FeNiB (Ima2)

The starting structure is that of Fe2B (I4/mcm), with half of the Fe replaced by Ni in one ordered arrangement.

Structure relaxed by PBEsol in a DFT program. Also run on that structure: r2SCAN. Relaxed separately: the machine-learned potential SevenNet-0.

Computing times, on virtual CPUs of a shared Intel Xeon (Granite Rapids) server
Method | k-points | One run
PBEsol | 11×11×11 | 59 s on 8 CPUs
r2SCAN | 11×11×11 | 5.5 min on 2 CPUs
SevenNet-0 | n/a | under 1 s on 1 CPU
One run is the wall time to compute the 6-atom cell from scratch, at fixed geometry with those k-points, plus any analysis of its bands, orbitals and charges, which differs between methods.

The density of states is a broadened average over interpolated bands, and can be 20% or more from the value at the Fermi level itself. Bulk FeNiB was computed with parallel spins. At its relaxed geometry under PBEsol, the lower of two antiparallel starts ends about 35 meV per magnetic atom higher, and no other order was tried.

data_FeNiB
_symmetry_space_group_name_H-M 'Ima2'
_symmetry_Int_Tables_number 46
_cell_length_a 4.188
_cell_length_b 4.986
_cell_length_c 4.955
_cell_angle_alpha 90
_cell_angle_beta 90
_cell_angle_gamma 90
loop_
_atom_site_label
_atom_site_fract_x
_atom_site_fract_y
_atom_site_fract_z
B1 0 0 0.7498
Fe1 0.25 0.1687 0.4173
Ni1 0.75 0.1638 0.0829

Property | Method and value
Formation energy (eV/atom) | PBEsol gives −0.302, SevenNet-0 gives −0.293
Spin moment per atom (μB) | PBEsol gives 0.69, r2SCAN gives 0.89
Volume per atom (Å³) | PBEsol gives 8.62, SevenNet-0 gives 8.85
Density of states at E_F (states/eV per atom) | PBEsol gives 0.78, r2SCAN gives 0.53

It has no band gap in PBEsol, and the states at the Fermi level are mainly Fe d and Ni d.

At 0 K, SevenNet-0 finds it unstable, with imaginary vibration at the zone centre (down to 259i cm⁻¹).